Relaxed structures: ScAlO3

In ScAlO3, every Sc atom was replaced by Ga, Y, In or Bi. Each began in the structure of ScAlO3, and the atoms and the lattice relaxed within its symmetry.

ScAlO3 (R3m), unstable to distortion according to a learned potential, relaxed in r2SCAN (VASP) (doubtful):
{"group": "R3m", "cell": {"a": 5.134, "c": 6.6}, "sites": [["Al", "3a", 0, 0, 0.9427], ["O", "9b", 0.0121, 0.506, 0.4207], ["Sc", "3a", 0, 0, 0.5223]]}

ScAlO3 (R3m), unstable to distortion according to a learned potential, relaxed in PBEsol (Quantum ESPRESSO):
{"group": "R3m", "cell": {"a": 5.131, "c": 6.614}, "sites": [["Al", "3a", 0, 0, 0.9423], ["O", "9b", 0.0131, 0.5066, 0.4195], ["Sc", "3a", 0, 0, 0.5263]]}

ScAlO3 (R3m), unstable to distortion according to a learned potential, relaxed in PBE (GPAW):
{"group": "R3m", "cell": {"a": 5.211, "c": 6.736}, "sites": [["Al", "3a", 0, 0, 0.9426], ["O", "9b", 0.0134, 0.5067, 0.4176], ["Sc", "3a", 0, 0, 0.5318]]}

ScAlO3 (R3m), unstable to distortion according to a learned potential, relaxed in TPSS (VASP):
{"group": "R3m", "cell": {"a": 5.153, "c": 6.614}, "sites": [["Al", "3a", 0, 0, 0.9431], ["O", "9b", 0.0123, 0.5061, 0.4214], ["Sc", "3a", 0, 0, 0.5199]]}

GaAlO3 (R3m), unstable to distortion according to a learned potential, relaxed in r2SCAN (VASP):
{"group": "R3m", "cell": {"a": 5.237, "c": 6.839}, "sites": [["Al", "3a", 0, 0, 0.9414], ["Ga", "3a", 0, 0, 0.5672], ["O", "9b", 0.0124, 0.5062, 0.4062]]}

GaAlO3 (R3m), unstable to distortion according to a learned potential, relaxed in PBEsol (Quantum ESPRESSO):
{"group": "R3m", "cell": {"a": 5.229, "c": 6.848}, "sites": [["Al", "3a", 0, 0, 0.9405], ["Ga", "3a", 0, 0, 0.5662], ["O", "9b", 0.0132, 0.5066, 0.4068]]}

GaAlO3 (R3m), unstable to distortion according to a learned potential, relaxed in PBE (GPAW):
{"group": "R3m", "cell": {"a": 5.297, "c": 6.947}, "sites": [["Al", "3a", 0, 0, 0.9403], ["Ga", "3a", 0, 0, 0.5629], ["O", "9b", 0.0115, 0.5057, 0.408]]}

GaAlO3 (R3m), unstable to distortion according to a learned potential, relaxed in TPSS (VASP):
{"group": "R3m", "cell": {"a": 5.252, "c": 6.871}, "sites": [["Al", "3a", 0, 0, 0.9412], ["Ga", "3a", 0, 0, 0.5646], ["O", "9b", 0.0127, 0.5064, 0.4071]]}

YAlO3 (R3m), unstable to distortion according to a learned potential, relaxed in r2SCAN (VASP):
{"group": "R3m", "cell": {"a": 5.206, "c": 6.409}, "sites": [["Al", "3a", 0, 0, 0.9456], ["O", "9b", 0.0036, 0.5018, 0.4391], ["Y", "3a", 0, 0, 0.4642]]}

YAlO3 (R3m), unstable to distortion according to a learned potential, relaxed in PBEsol (Quantum ESPRESSO):
{"group": "R3m", "cell": {"a": 5.192, "c": 6.425}, "sites": [["Al", "3a", 0, 0, 0.9459], ["O", "9b", 0.0054, 0.5027, 0.4364], ["Y", "3a", 0, 0, 0.4721]]}

YAlO3 (R3m), unstable to distortion according to a learned potential, relaxed in PBE (GPAW):
{"group": "R3m", "cell": {"a": 5.26, "c": 6.564}, "sites": [["Al", "3a", 0, 0, 0.946], ["O", "9b", 0.0073, 0.5036, 0.4326], ["Y", "3a", 0, 0, 0.4836]]}

YAlO3 (R3m), unstable to distortion according to a learned potential, relaxed in TPSS (VASP):
{"group": "R3m", "cell": {"a": 5.223, "c": 6.411}, "sites": [["Al", "3a", 0, 0, 0.9458], ["O", "9b", 0.0025, 0.5012, 0.4414], ["Y", "3a", 0, 0, 0.4572]]}

InAlO3 (R3m), unstable to distortion according to a learned potential, relaxed in r2SCAN (VASP) (doubtful):
{"group": "R3m", "cell": {"a": 5.188, "c": 6.668}, "sites": [["Al", "3a", 0, 0, 0.9431], ["In", "3a", 0, 0, 0.5095], ["O", "9b", 0.0084, 0.5042, 0.4249]]}

InAlO3 (R3m), unstable to distortion according to a learned potential, relaxed in PBEsol (Quantum ESPRESSO):
{"group": "R3m", "cell": {"a": 5.195, "c": 6.689}, "sites": [["Al", "3a", 0, 0, 0.9429], ["In", "3a", 0, 0, 0.5106], ["O", "9b", 0.0089, 0.5044, 0.4246]]}

InAlO3 (R3m), unstable to distortion according to a learned potential, relaxed in PBE (GPAW):
{"group": "R3m", "cell": {"a": 5.273, "c": 6.815}, "sites": [["Al", "3a", 0, 0, 0.943], ["In", "3a", 0, 0, 0.5167], ["O", "9b", 0.0091, 0.5045, 0.4225]]}

InAlO3 (R3m), unstable to distortion according to a learned potential, relaxed in TPSS (VASP):
{"group": "R3m", "cell": {"a": 5.211, "c": 6.66}, "sites": [["Al", "3a", 0, 0, 0.9437], ["In", "3a", 0, 0, 0.5033], ["O", "9b", 0.0083, 0.5041, 0.4267]]}

BiAlO3 (R3m), unstable to distortion according to a learned potential, relaxed in r2SCAN (VASP):
{"group": "R3m", "cell": {"a": 5.369, "c": 6.717}, "sites": [["Al", "3a", 0, 0, 0.9492], ["Bi", "3a", 0, 0, 0.506], ["O", "9b", 0.011, 0.5055, 0.424]]}

BiAlO3 (R3m), unstable to distortion according to a learned potential, relaxed in PBE (GPAW):
{"group": "R3m", "cell": {"a": 5.434, "c": 6.827}, "sites": [["Al", "3a", 0, 0, 0.9495], ["Bi", "3a", 0, 0, 0.51], ["O", "9b", 0.0116, 0.5058, 0.4226]]}

BiAlO3 (R3m), unstable to distortion according to a learned potential, relaxed in TPSS (VASP):
{"group": "R3m", "cell": {"a": 5.372, "c": 6.703}, "sites": [["Al", "3a", 0, 0, 0.9489], ["Bi", "3a", 0, 0, 0.4983], ["O", "9b", 0.0104, 0.5052, 0.4267]]}

YAlO3 (R3m), held on the lattice of ScAlO3, relaxed in r2SCAN (VASP):
{"group": "R3m", "cell": {"a": 5.134, "c": 6.6}, "sites": [["Al", "3a", 0, 0, 0.9448], ["O", "9b", 0.0052, 0.5026, 0.4351], ["Y", "3a", 0, 0, 0.477]]}

YAlO3 (R3m), held on the lattice of ScAlO3, relaxed in PBEsol (Quantum ESPRESSO):
{"group": "R3m", "cell": {"a": 5.131, "c": 6.614}, "sites": [["Al", "3a", 0, 0, 0.9448], ["O", "9b", 0.0064, 0.5032, 0.4334], ["Y", "3a", 0, 0, 0.4823]]}

YAlO3 (R3m), held on the lattice of ScAlO3, relaxed in PBE (GPAW):
{"group": "R3m", "cell": {"a": 5.211, "c": 6.736}, "sites": [["Al", "3a", 0, 0, 0.9448], ["O", "9b", 0.0076, 0.5038, 0.4304], ["Y", "3a", 0, 0, 0.4911]]}

YAlO3 (R3m), held on the lattice of ScAlO3, relaxed in TPSS (VASP):
{"group": "R3m", "cell": {"a": 5.153, "c": 6.614}, "sites": [["Al", "3a", 0, 0, 0.9451], ["O", "9b", 0.005, 0.5025, 0.4359], ["Y", "3a", 0, 0, 0.4742]]}
